Relaxed structures: Li4NH

In Li4NH, one N atom in 10 was replaced by C, O or Si. All runs used one cell of 60 atoms, in which the atoms and the lattice relaxed.

Li4NH (I41/a), relaxed in r2SCAN+D4:
{"group": "I4_1/a", "origin": 2, "cell": {"a": 4.812, "c": 9.801}, "sites": [["H", "4a", 0, 0.25, 0.125], ["Li", "16f", 0.1925, 0.0434, 0.7822], ["N", "4b", 0, 0.25, 0.625]]}

C substituting for N in Li4NH (I41/a), 1 in 10, spin-polarized, relaxed in r2SCAN:
{"group": "I-4", "cell": {"a": 10.853, "c": 9.879}, "sites": [["C", "2b", 0, 0, 0.5], ["H", "2a", 0, 0, 0], ["H", "2c", 0, 0.5, 0.25], ["H", "8g", 0.0992, 0.799, 0.7549], ["H", "8g", 0.1008, 0.3044, 0.5042], ["Li", "8g", 0.0197, 0.1743, 0.4056], ["Li", "8g", 0.0236, 0.6627, 0.8443], ["Li", "8g", 0.0365, 0.6193, 0.5919], ["Li", "8g", 0.0386, 0.1296, 0.6595], ["Li", "8g", 0.064, 0.1777, 0.1561], ["Li", "8g", 0.065, 0.681, 0.0906], ["Li", "8g", 0.0791, 0.1369, 0.9076], ["Li", "8g", 0.0837, 0.6321, 0.3393], ["Li", "8g", 0.2189, 0.764, 0.4111], ["Li", "8g", 0.2192, 0.2658, 0.84], ["N", "2d", 0, 0.5, 0.75], ["N", "8g", 0.0995, 0.3, 0.9998], ["N", "8g", 0.1005, 0.7985, 0.2487]]}

C substituting for N in Li4NH (I41/a), 1 in 10, spin-polarized, relaxed in PBEsol:
{"group": "I-4", "cell": {"a": 10.801, "c": 9.857}, "sites": [["C", "2b", 0, 0, 0.5], ["H", "2a", 0, 0, 0], ["H", "2c", 0, 0.5, 0.25], ["H", "8g", 0.0995, 0.7985, 0.7555], ["H", "8g", 0.1005, 0.3044, 0.504], ["Li", "8g", 0.0203, 0.1742, 0.4062], ["Li", "8g", 0.0241, 0.6632, 0.8442], ["Li", "8g", 0.036, 0.62, 0.5917], ["Li", "8g", 0.0373, 0.1296, 0.6603], ["Li", "8g", 0.065, 0.1775, 0.1567], ["Li", "8g", 0.0655, 0.6807, 0.0904], ["Li", "8g", 0.0787, 0.1362, 0.9082], ["Li", "8g", 0.0828, 0.6317, 0.3394], ["Li", "8g", 0.2188, 0.7649, 0.4121], ["Li", "8g", 0.2192, 0.2665, 0.8391], ["N", "2d", 0, 0.5, 0.75], ["N", "8g", 0.0995, 0.3, 0.9999], ["N", "8g", 0.1003, 0.7988, 0.2488]]}

C substituting for N in Li4NH (I41/a), 1 in 10, spin-polarized, relaxed in r2SCAN+D4:
{"group": "I-4", "cell": {"a": 10.81, "c": 9.848}, "sites": [["C", "2b", 0, 0, 0.5], ["H", "2a", 0, 0, 0], ["H", "2c", 0, 0.5, 0.25], ["H", "8g", 0.0992, 0.799, 0.755], ["H", "8g", 0.1008, 0.3043, 0.5043], ["Li", "8g", 0.0201, 0.1742, 0.4052], ["Li", "8g", 0.024, 0.6627, 0.8445], ["Li", "8g", 0.0365, 0.6196, 0.5922], ["Li", "8g", 0.0386, 0.1301, 0.6591], ["Li", "8g", 0.0639, 0.1773, 0.1558], ["Li", "8g", 0.0651, 0.6807, 0.0908], ["Li", "8g", 0.0787, 0.1369, 0.9072], ["Li", "8g", 0.0834, 0.632, 0.3395], ["Li", "8g", 0.2192, 0.7639, 0.4109], ["Li", "8g", 0.2194, 0.2659, 0.8402], ["N", "2d", 0, 0.5, 0.75], ["N", "8g", 0.0994, 0.3, 0.9998], ["N", "8g", 0.1005, 0.7985, 0.2487]]}

O substituting for N in Li4NH (I41/a), 1 in 10, relaxed in r2SCAN:
{"group": "I-4", "cell": {"a": 10.794, "c": 9.816}, "sites": [["H", "2a", 0, 0, 0], ["H", "2c", 0, 0.5, 0.25], ["H", "8g", 0.0984, 0.2915, 0.5028], ["H", "8g", 0.1012, 0.8065, 0.7394], ["Li", "8g", 0.0214, 0.6655, 0.8402], ["Li", "8g", 0.0271, 0.1633, 0.3989], ["Li", "8g", 0.0356, 0.6189, 0.5907], ["Li", "8g", 0.0392, 0.1288, 0.6522], ["Li", "8g", 0.063, 0.1775, 0.1549], ["Li", "8g", 0.0666, 0.6799, 0.0929], ["Li", "8g", 0.0771, 0.1343, 0.906], ["Li", "8g", 0.0797, 0.6343, 0.3426], ["Li", "8g", 0.2175, 0.2646, 0.8407], ["Li", "8g", 0.2207, 0.7608, 0.4092], ["N", "2d", 0, 0.5, 0.75], ["N", "8g", 0.0971, 0.2986, 0.9992], ["N", "8g", 0.0997, 0.8021, 0.2536], ["O", "2b", 0, 0, 0.5]]}

O substituting for N in Li4NH (I41/a), 1 in 10, relaxed in PBEsol:
{"group": "I-4", "cell": {"a": 10.746, "c": 9.801}, "sites": [["H", "2a", 0, 0, 0], ["H", "2c", 0, 0.5, 0.25], ["H", "8g", 0.0986, 0.2924, 0.5029], ["H", "8g", 0.1013, 0.806, 0.7398], ["Li", "8g", 0.022, 0.6663, 0.8395], ["Li", "8g", 0.0268, 0.1642, 0.4005], ["Li", "8g", 0.0351, 0.619, 0.59], ["Li", "8g", 0.0383, 0.1284, 0.6534], ["Li", "8g", 0.0638, 0.1774, 0.156], ["Li", "8g", 0.0674, 0.6797, 0.092], ["Li", "8g", 0.077, 0.1335, 0.9069], ["Li", "8g", 0.0797, 0.6335, 0.3418], ["Li", "8g", 0.2176, 0.2651, 0.84], ["Li", "8g", 0.2211, 0.7615, 0.4098], ["N", "2d", 0, 0.5, 0.75], ["N", "8g", 0.0971, 0.2985, 0.9992], ["N", "8g", 0.0996, 0.802, 0.2536], ["O", "2b", 0, 0, 0.5]]}

O substituting for N in Li4NH (I41/a), 1 in 10, relaxed in r2SCAN+D4:
{"group": "I-4", "cell": {"a": 10.75, "c": 9.785}, "sites": [["H", "2a", 0, 0, 0], ["H", "2c", 0, 0.5, 0.25], ["H", "8g", 0.0984, 0.2915, 0.5028], ["H", "8g", 0.1012, 0.8064, 0.7396], ["Li", "8g", 0.0217, 0.6656, 0.8404], ["Li", "8g", 0.0274, 0.1632, 0.3988], ["Li", "8g", 0.0356, 0.6191, 0.5908], ["Li", "8g", 0.0392, 0.1292, 0.6518], ["Li", "8g", 0.0629, 0.1771, 0.1547], ["Li", "8g", 0.0667, 0.6796, 0.0931], ["Li", "8g", 0.0767, 0.1343, 0.9057], ["Li", "8g", 0.0794, 0.6344, 0.3429], ["Li", "8g", 0.2177, 0.2646, 0.8409], ["Li", "8g", 0.2212, 0.7608, 0.4089], ["N", "2d", 0, 0.5, 0.75], ["N", "8g", 0.0971, 0.2986, 0.9992], ["N", "8g", 0.0997, 0.8022, 0.2536], ["O", "2b", 0, 0, 0.5]]}

Si substituting for N in Li4NH (I41/a), 1 in 10, spin-polarized, relaxed in r2SCAN:
{"group": "I-4", "cell": {"a": 10.981, "c": 10.07}, "sites": [["H", "2a", 0, 0, 0], ["H", "2c", 0, 0.5, 0.25], ["H", "8g", 0.0964, 0.7975, 0.768], ["H", "8g", 0.1037, 0.3126, 0.5145], ["Li", "8g", 0.0125, 0.2004, 0.3984], ["Li", "8g", 0.027, 0.6596, 0.8466], ["Li", "8g", 0.0373, 0.6161, 0.5892], ["Li", "8g", 0.0472, 0.1449, 0.6776], ["Li", "8g", 0.0601, 0.1738, 0.1549], ["Li", "8g", 0.0658, 0.6815, 0.085], ["Li", "8g", 0.0849, 0.1417, 0.9135], ["Li", "8g", 0.0983, 0.6226, 0.3282], ["Li", "8g", 0.2203, 0.762, 0.412], ["Li", "8g", 0.2223, 0.2718, 0.8408], ["N", "2d", 0, 0.5, 0.75], ["N", "8g", 0.0997, 0.3013, 0.0015], ["N", "8g", 0.1055, 0.79, 0.2417], ["Si", "2b", 0, 0, 0.5]]}

Si substituting for N in Li4NH (I41/a), 1 in 10, spin-polarized, relaxed in PBEsol:
{"group": "I-4", "cell": {"a": 10.917, "c": 10.045}, "sites": [["H", "2a", 0, 0, 0], ["H", "2c", 0, 0.5, 0.25], ["H", "8g", 0.0972, 0.7975, 0.7674], ["H", "8g", 0.1036, 0.3114, 0.515], ["Li", "8g", 0.016, 0.1999, 0.3969], ["Li", "8g", 0.0278, 0.6601, 0.8464], ["Li", "8g", 0.037, 0.6168, 0.5887], ["Li", "8g", 0.0458, 0.1456, 0.6774], ["Li", "8g", 0.0614, 0.1734, 0.1545], ["Li", "8g", 0.0668, 0.6815, 0.0848], ["Li", "8g", 0.084, 0.1405, 0.9134], ["Li", "8g", 0.0976, 0.6221, 0.3284], ["Li", "8g", 0.2182, 0.7632, 0.4146], ["Li", "8g", 0.2213, 0.2722, 0.8383], ["N", "2d", 0, 0.5, 0.75], ["N", "8g", 0.0991, 0.3009, 0.0011], ["N", "8g", 0.1048, 0.7905, 0.2423], ["Si", "2b", 0, 0, 0.5]]}

Si substituting for N in Li4NH (I41/a), 1 in 10, spin-polarized, relaxed in r2SCAN+D4:
{"group": "I-4", "cell": {"a": 10.938, "c": 10.037}, "sites": [["H", "2a", 0, 0, 0], ["H", "2c", 0, 0.5, 0.25], ["H", "8g", 0.0963, 0.7976, 0.7681], ["H", "8g", 0.1038, 0.3124, 0.515], ["Li", "8g", 0.0128, 0.2005, 0.3982], ["Li", "8g", 0.0273, 0.6596, 0.8467], ["Li", "8g", 0.0372, 0.6162, 0.5893], ["Li", "8g", 0.0472, 0.1457, 0.6771], ["Li", "8g", 0.06, 0.1734, 0.1546], ["Li", "8g", 0.0661, 0.6814, 0.0849], ["Li", "8g", 0.0844, 0.1417, 0.913], ["Li", "8g", 0.0983, 0.6222, 0.3281], ["Li", "8g", 0.2205, 0.7619, 0.4117], ["Li", "8g", 0.2226, 0.2721, 0.841], ["N", "2d", 0, 0.5, 0.75], ["N", "8g", 0.0996, 0.3013, 0.0015], ["N", "8g", 0.1056, 0.7899, 0.2417], ["Si", "2b", 0, 0, 0.5]]}
